Relaxed structures: Nb

In pure Nb, every Nb atom was replaced by Ti, Fe, In or Ta. Each began in the structure of Nb, and the atoms and the lattice relaxed within its symmetry.

Ti (Im-3m), unstable to distortion according to a learned potential, relaxed in RPBE (GPAW):
{"group": "Im-3m", "cell": {"a": 3.285}, "sites": [["Ti", "2a", 0, 0, 0]]}

In (Im-3m), relaxed in RPBE (GPAW):
{"group": "Im-3m", "cell": {"a": 3.854}, "sites": [["In", "2a", 0, 0, 0]]}
